PtAs2O2 (R-3m)

PtAs2O2 was built from PtN2O2 (R-3m) by replacing N by As.

The geometry is from r2SCAN+rVV10 (VASP, 520 eV cutoff) under symmetry constraints. Single-point runs followed with RPA@r2SCAN (VASP).

Computing times, on virtual CPUs of a shared AMD EPYC server
Method | k-points | One run
r2SCAN+rVV10 (VASP) | 13×13×13 | 3.3 min on 4 CPUs
rSCAN (VASP) | 13×13×13 | 6.9 min on 2 CPUs
HSE06 (VASP) | 7×7×7 | 36 min on 16 CPUs
HSE12 (VASP) | 7×7×7 | 37 min on 16 CPUs
RPA@r2SCAN (VASP) | n/a | 89 min on 16 CPUs
One run is the wall time to compute the 5-atom cell from scratch, at fixed geometry with those k-points, plus any analysis of its bands, orbitals and charges, which differs between methods. The RPA's time for a cell covers about twenty starts of its program, on the primitive cell and several k-meshes, which count as one run.

The cell's proportions changed by 30% as it relaxed. A machine-learned potential finds that this structure, once disturbed, distorts and gains at least 91 meV per atom. The RPA's numerical error is about 5 meV per atom in a crystal with a clear gap and 15 in one without, or at times three times that, so it doesn't resolve smaller differences. The density of states is a broadened average over interpolated bands, and can be 20% or more from the value at the Fermi level itself.

The crystal is trigonal (R-3m). Its primitive cell in extended XYZ format, in Å:
5
Lattice="-2.649 0 -1.5294 0 0 -3.0588 -0.883 -10.0506 1.5294" pbc="T T T"
As -1.766 -6.236 0
As -1.766 -3.815 -3.059
O -0.883 -0.998 -1.529
O -2.649 -9.053 -1.529
Pt 0 0 0

Property | Method and value
Formation energy (eV/atom) | r2SCAN+rVV10 gives −0.196, RPA@r2SCAN gives −0.104
Volume per atom (Å³) | r2SCAN+rVV10 gives 16.29
Density of states at E_F (states/eV per atom) | r2SCAN+rVV10 gives 0.33

It has no band gap in r2SCAN+rVV10, and the states at the Fermi level are mainly Pt d and As p. With 17×17×17 k-points in place of 13×13×13, r2SCAN+rVV10 gives a density of states at E_F of 0.38 states/eV per atom.